Computed properties of Ba4Mg2P3Cl3 (C2/m)

This crystal was derived from Ba4Cu2P3Cl3 (C2/m; itself made from Sr2CuO3 by substitution) by replacing Cu by Mg.

Method
We optimised the atoms and lattice with plane-wave PBEsol in VASP, keeping the symmetry. For comparison we relaxed it with the machine-learned potential SevenNet-l3i5.

Computing times, on virtual CPUs of a shared server
Method | k-points | One run
PBEsol (VASP) | 7×7×4 | 2.7 min on 12 CPUs
SevenNet-l3i5 | n/a | under 1 s on 1 CPU
One run is the wall time to compute the 12-atom cell from scratch, at fixed geometry with those k-points, plus any analysis of its bands, orbitals and charges, which differs between methods.

The formation energy's elemental references include orthorhombic P.

Structure
Monoclinic, C2/m (No. 12), with a = 18.418 Å, b = 4.394 Å, c = 9.546 Å, β = 104.5°
P 4i (0.1748, 0, 0.823), 2a (0, 0, 0)
Cl 2c (0, 0, 1/2), 4i (0.1702, 0, 0.348)
Mg 4i (0.0408, 0, 0.782)
Ba 4i (0.3411, 0, 0.410), 4i (0.6466, 0, 0.064)

Properties
Band gap (eV): PBEsol gives 0.08
Formation energy (eV/atom): PBEsol gives −1.362, SevenNet-l3i5 gives −1.386
Volume per atom (Å³): PBEsol gives 31.17, SevenNet-l3i5 gives 31.71
Bulk modulus (GPa): SevenNet-l3i5 gives 27

The PBEsol gap is so narrow that the bands may be crossed or inverted.

Stability
At 0 K, SevenNet-l3i5 finds it unstable, with imaginary vibration at the zone centre (down to 37i cm⁻¹).